Relaxed structures: Ba2SrPbTe4

In Ba2SrPbTe4, a fraction x of the Te atoms was replaced by S. Every composition used one cell of 8 atoms with 4 of these sites, and the atoms and the lattice relaxed.

Ba2SrPbTe4 (P2/m), relaxed in MS2 (GPAW):
{"group": "P2/m", "cell": {"a": 8.334, "b": 4.818, "c": 8.354, "beta": 109.47}, "sites": [["Ba", "1a", 0, 0, 0], ["Ba", "1f", 0, 0.5, 0.5], ["Pb", "1g", 0.5, 0, 0.5], ["Sr", "1e", 0.5, 0.5, 0], ["Te", "2m", 0.2659, 0, 0.7518], ["Te", "2n", 0.2685, 0.5, 0.2595]]}

Ba2SrPbTe3S (Pm), relaxed in PBEsol (our DFT code):
{"group": "Pm", "cell": {"a": 8.112, "b": 4.613, "c": 8.197, "beta": 109.69}, "sites": [["Ba", "1a", 0.0043, 0, 0.994], ["Ba", "1b", 0.0277, 0.5, 0.5252], ["Pb", "1a", 0.5097, 0, 0.4882], ["S", "1a", 0.2486, 0, 0.7704], ["Sr", "1b", 0.4769, 0.5, 0.9779], ["Te", "1a", 0.7368, 0, 0.2498], ["Te", "1b", 0.2649, 0.5, 0.2547], ["Te", "1b", 0.7312, 0.5, 0.7398]]}

Ba2SrPbTe3S (Pm), relaxed in vdW-DF-cx (SIESTA):
{"group": "Pm", "cell": {"a": 8.126, "b": 4.657, "c": 8.204, "beta": 109.47}, "sites": [["Ba", "1a", 0.0055, 0, 0.9933], ["Ba", "1b", 0.0249, 0.5, 0.5215], ["Pb", "1a", 0.5028, 0, 0.496], ["S", "1a", 0.2535, 0, 0.7656], ["Sr", "1b", 0.4802, 0.5, 0.9794], ["Te", "1a", 0.7359, 0, 0.2494], ["Te", "1b", 0.2641, 0.5, 0.253], ["Te", "1b", 0.7331, 0.5, 0.7418]]}

Ba2SrPbTe2S2 (P2/m), unstable to distortion according to a learned potential, relaxed in PBEsol (our DFT code):
{"group": "P2/m", "cell": {"a": 7.926, "b": 4.56, "c": 7.97, "beta": 109.74}, "sites": [["Ba", "1a", 0, 0, 0], ["Ba", "1f", 0, 0.5, 0.5], ["Pb", "1g", 0.5, 0, 0.5], ["S", "2m", 0.2586, 0, 0.7559], ["Sr", "1e", 0.5, 0.5, 0], ["Te", "2n", 0.2672, 0.5, 0.2568]]}

Ba2SrPbTe2S2 (P2/m), unstable to distortion according to a learned potential, relaxed in MS2 (GPAW):
{"group": "P2/m", "cell": {"a": 8.02, "b": 4.598, "c": 8.063, "beta": 109.97}, "sites": [["Ba", "1a", 0, 0, 0], ["Ba", "1f", 0, 0.5, 0.5], ["Pb", "1g", 0.5, 0, 0.5], ["S", "2m", 0.2597, 0, 0.7567], ["Sr", "1e", 0.5, 0.5, 0], ["Te", "2n", 0.2699, 0.5, 0.2596]]}

Ba2SrPbTe2S2 (P2/m), unstable to distortion according to a learned potential, relaxed in vdW-DF-cx (SIESTA):
{"group": "P2/m", "cell": {"a": 7.961, "b": 4.594, "c": 8.023, "beta": 109.72}, "sites": [["Ba", "1a", 0, 0, 0], ["Ba", "1f", 0, 0.5, 0.5], ["Pb", "1g", 0.5, 0, 0.5], ["S", "2m", 0.2587, 0, 0.7567], ["Sr", "1e", 0.5, 0.5, 0], ["Te", "2n", 0.2664, 0.5, 0.2556]]}

Ba2SrPbTeS3 (Pm), relaxed in PBEsol (our DFT code):
{"group": "Pm", "cell": {"a": 7.658, "b": 4.451, "c": 7.8, "beta": 109.88}, "sites": [["Ba", "1a", 0.0122, 0, 0.0152], ["Ba", "1b", 0.0254, 0.5, 0.5047], ["Pb", "1a", 0.499, 0, 0.4702], ["S", "1a", 0.2562, 0, 0.769], ["S", "1a", 0.7379, 0, 0.2514], ["S", "1b", 0.2548, 0.5, 0.2425], ["Sr", "1b", 0.49, 0.5, 0.0124], ["Te", "1b", 0.7244, 0.5, 0.7346]]}

Ba2SrPbTeS3 (Pm), relaxed in vdW-DF-cx (SIESTA):
{"group": "Pm", "cell": {"a": 7.703, "b": 4.489, "c": 7.823, "beta": 109.74}, "sites": [["Ba", "1a", 0.013, 0, 0.0137], ["Ba", "1b", 0.022, 0.5, 0.5021], ["Pb", "1a", 0.4926, 0, 0.4756], ["S", "1a", 0.2602, 0, 0.7657], ["S", "1a", 0.7393, 0, 0.2498], ["S", "1b", 0.2543, 0.5, 0.2423], ["Sr", "1b", 0.4931, 0.5, 0.0143], ["Te", "1b", 0.7255, 0.5, 0.7365]]}

Ba2SrPbS4 (P2/m), relaxed in MS2 (GPAW):
{"group": "P2/m", "cell": {"a": 7.583, "b": 4.394, "c": 7.614, "beta": 109.49}, "sites": [["Ba", "1a", 0, 0, 0], ["Ba", "1f", 0, 0.5, 0.5], ["Pb", "1g", 0.5, 0, 0.5], ["S", "2m", 0.2642, 0, 0.7556], ["S", "2n", 0.2636, 0.5, 0.2535], ["Sr", "1e", 0.5, 0.5, 0]]}
